Relaxed structures: TiO2

One point defect at a time was put into TiO2: Ti vacancy; F interstitial. The perfect cell has 24 atoms. Its lattice was held, and the atoms relaxed.

A neutral F interstitial in TiO2 (P42/mnm), 24-atom cell, spin-polarized, relaxed in PBEsol (VASP):
25
Lattice="-4.5943 4.5943 0 -4.5943 -4.5943 0 4.5943 0 5.8851" pbc="T T T"
O -5.607 0.954 0.004
F -1.811 -1.155 1.161
O -3.196 1.196 1.272
O -3.223 -3.173 1.406
O -6.139 -1.458 1.41
Ti -4.672 -0.176 1.399
Ti 0.065 -0.005 1.441
O -0.031 -1.793 2.321
Ti -2.688 2.314 2.742
O -3.775 -0.963 2.844
O -1.024 0.832 2.807
Ti -2.033 -2.266 2.851
O -5.671 0.722 2.901
O 1.179 -0.492 3.086
O -3.355 1.306 4.239
O 1.331 1.512 4.315
O -1.512 3.03 4.329
O -1.487 -1.34 4.365
Ti -4.731 -0.297 4.358
Ti -0.168 0.272 4.371
Ti 1.969 -2.426 5.662
O 0.669 -0.965 5.725
O -0.882 -3.723 5.777
Ti 2.325 2.154 5.776
O 0.822 3.643 5.829
